Co4CuAgAl2 (Cmmm)

Co4CuAgAl2 was built from Pt2CuAl (I4/mmm) by replacing Pt by Co, then replacing 50% of the Cu by Ag in an ordered pattern.

How was it computed?
The geometry is from r2SCAN (our DFT code, 500 eV cutoff) under symmetry constraints. Values from the hybrid HSE06 (our DFT code) and PBEsol (our DFT code) follow a separate relaxation.

Computing times, on virtual CPUs of a shared AMD EPYC server
Method | k-points | One run
r2SCAN (our DFT code) | 9×9×7 | 2.6 min on 1 CPU
PBEsol (our DFT code) | 9×9×7 | 78 s on 1 CPU
r2SCAN (our DFT code, second run) | 9×9×7 | 2.5 min on 2 CPUs
HSE06 (our DFT code) | 7×7×6 | 85 s on 8 CPUs
HISS (our DFT code) | 7×7×6 | 90 s on 8 CPUs
PBEsol+DMFT (w2dynamics) | 8×8×6 | not given
One run is the wall time to compute the 8-atom cell from scratch, at fixed geometry with those k-points, plus any analysis of its bands, orbitals and charges, which differs between methods. DMFT's k-points and times are for primitive cells, which can have fewer atoms, and one run covers its bands and all the iterations of its loop.

r2SCAN tends to overstate a metal's moments. HSE06 tends to make a metal's bands too wide and its moments too large, so a GGA is often nearer to measurement. Bulk Co4CuAgAl2 was computed with parallel spins. At its relaxed geometry under PBEsol, one antiparallel start ends within 15 meV per magnetic atom, so the true order is left open. That test may not hold for r2SCAN, which finds much larger moments.

Where are the atoms?
The crystal is orthorhombic (Cmmm). Its primitive cell in POSCAR format:
Co4CuAgAl2
1.0
-1.8644 1.8644 3.5973
1.8644 -1.8644 3.5973
3.763 3.763 0
Al Ag Cu Co
2 1 1 4
Direct
0.5 0.5 0
0 0 0.5
0 0 0
0.5 0.5 0.5
0.5 0 0.2632
0 0.5 0.7368
0 0.5 0.2632
0.5 0 0.7368

What is known of its stability?
At 0 K, r2SCAN finds no imaginary vibration at the zone centre, though PBEsol finds it unstable, with imaginary vibration at the zone centre (down to 35i cm⁻¹).

What does the calculation predict?
Method | Formation energy (eV/atom) | Spin moment per atom (μB) | Volume per atom (Å³) | Bulk modulus (GPa)
r2SCAN | −0.015 | 0.77 | 12.62 | n/a
HSE06 | −0.202 | 0.96 | 13.42 | n/a
PBEsol | −0.021 | 0.52 | 11.97 | 169

It has no band gap in r2SCAN, and the states at the Fermi level are mainly Co d. It has none in HSE06 or HISS either. The force field EAM disagrees on the bulk modulus, giving 115 GPa. OFR2 in the program VASP has no result, as it failed a test of convergence. Dynamical mean-field theory (PBEsol+DMFT in w2dynamics; U = 7.3 eV and J = 0.88 eV on Co d) describes the paramagnet at 600 K. Such results depend on U and J. The paramagnet is a metal whose quasiparticles are damped, so its mass enhancement is rough. It has a mass enhancement of 2.9 and unscreened d moments of up to 0.9 μB.